Relaxed structures: LaIr3

In LaIr3, a fraction x of the La atoms was replaced by Ce. Every composition used one cell of 12 atoms with 3 of these sites, and the atoms and the lattice relaxed.

LaIr3 (R-3m), relaxed in rev-vdW-DF2 (CP2K):
{"group": "R-3m", "cell": {"a": 5.403, "c": 26.583}, "sites": [["Ir", "3b", 0, 0, 0.5], ["Ir", "6c", 0, 0, 0.3318], ["Ir", "18h", 0.0043, 0.5022, 0.0801], ["La", "3a", 0, 0, 0], ["La", "6c", 0, 0, 0.1398]]}

La2CeIr9 (R3m), relaxed in PBEsol (GPAW):
{"group": "R3m", "cell": {"a": 5.317, "c": 26.286}, "sites": [["Ce", "3a", 0, 0, 0.8613], ["Ir", "3a", 0, 0, 0.3322], ["Ir", "3a", 0, 0, 0.4998], ["Ir", "3a", 0, 0, 0.6673], ["Ir", "9b", 0.0014, 0.5007, 0.0811], ["Ir", "9b", 0.1674, 0.3349, 0.2517], ["La", "3a", 0, 0, 0.0009], ["La", "3a", 0, 0, 0.1402]]}

La2CeIr9 (R3m), relaxed in LDA (VASP):
{"group": "R3m", "cell": {"a": 5.298, "c": 26.22}, "sites": [["Ce", "3a", 0, 0, 0.1386], ["Ir", "3a", 0, 0, 0.3328], ["Ir", "3a", 0, 0, 0.5002], ["Ir", "3a", 0, 0, 0.6678], ["Ir", "9b", 0.0013, 0.5006, 0.0818], ["Ir", "9b", 0.1672, 0.3344, 0.2521], ["La", "3a", 0, 0, 0.8598], ["La", "3a", 0, 0, 0.9991]]}

LaCe2Ir9 (R3m), relaxed in PBEsol (GPAW):
{"group": "R3m", "cell": {"a": 5.28, "c": 26.351}, "sites": [["Ce", "3a", 0, 0, 0.1387], ["Ce", "3a", 0, 0, 0.9989], ["Ir", "3a", 0, 0, 0.3332], ["Ir", "3a", 0, 0, 0.5002], ["Ir", "3a", 0, 0, 0.6674], ["Ir", "9b", 0.0008, 0.5004, 0.0815], ["Ir", "9b", 0.167, 0.334, 0.2525], ["La", "3a", 0, 0, 0.8595]]}

LaCe2Ir9 (R3m), relaxed in LDA (VASP):
{"group": "R3m", "cell": {"a": 5.262, "c": 26.284}, "sites": [["Ce", "3a", 0, 0, 0.001], ["Ce", "3a", 0, 0, 0.8614], ["Ir", "3a", 0, 0, 0.3327], ["Ir", "3a", 0, 0, 0.4998], ["Ir", "3a", 0, 0, 0.6667], ["Ir", "9b", 0.0004, 0.5002, 0.081], ["Ir", "9b", 0.167, 0.3339, 0.2517], ["La", "3a", 0, 0, 0.1405]]}

CeIr3 (R-3m), relaxed in r2SCAN (VASP):
{"group": "R-3m", "cell": {"a": 5.296, "c": 26.446}, "sites": [["Ce", "3a", 0, 0, 0], ["Ce", "6c", 0, 0, 0.1384], ["Ir", "3b", 0, 0, 0.5], ["Ir", "6c", 0, 0, 0.3333], ["Ir", "18h", 0.0009, 0.5005, 0.9177]]}

CeIr3 (R-3m), relaxed in LDA (VASP):
{"group": "R-3m", "cell": {"a": 5.244, "c": 26.135}, "sites": [["Ce", "3a", 0, 0, 0], ["Ce", "6c", 0, 0, 0.1391], ["Ir", "3b", 0, 0, 0.5], ["Ir", "6c", 0, 0, 0.3334], ["Ir", "18h", 0.0012, 0.5006, 0.9175]]}
